SrLaSi4 (P2/c)

This crystal was derived from SrSi2 (I41/amd) by replacing 50% of the Sr by La in an ordered pattern.

LDA: plane-wave DFT (VASP), gave the structure
MACE-MPA-0: machine-learned potential, relaxed for itself

Computing times, on virtual CPUs of a shared server
Method | k-points | One run
LDA (VASP) | 6×6×6 | 3.2 min on 6 CPUs
rSCAN (VASP) | 6×6×6 | 5.3 min on 12 CPUs
MACE-MPA-0 | n/a | under 1 s on 1 CPU
One run is the wall time to compute the 12-atom cell from scratch, at fixed geometry with those k-points, plus any analysis of its bands, orbitals and charges, which differs between methods.

The density of states is a broadened average over interpolated bands, and can be 20% or more from the value at the Fermi level itself.

Property | Method and value
Formation energy (eV/atom) | LDA gives −0.589, MACE-MPA-0 gives −0.503
Volume per atom (Å³) | LDA gives 21.08, MACE-MPA-0 gives 22.03
Bulk modulus (GPa) | MACE-MPA-0 gives 68
Density of states within 0.4 eV of E_F (states/eV per atom) | LDA gives 0.38

It has no band gap in LDA.

At 0 K, MACE-MPA-0 finds no imaginary vibration in a supercell of 48 atoms.

The crystal is monoclinic, P2/c (No. 13), with a = 6.104 Å, b = 6.102 Å, c = 7.444 Å, β = 114.2°. Its sites are Si 4g (0.415, 0.126, 0.580), 4g (0.087, 0.377, 0.420); Sr 2e (0, 0.124, 3/4); La 2f (1/2, 0.374, 1/4).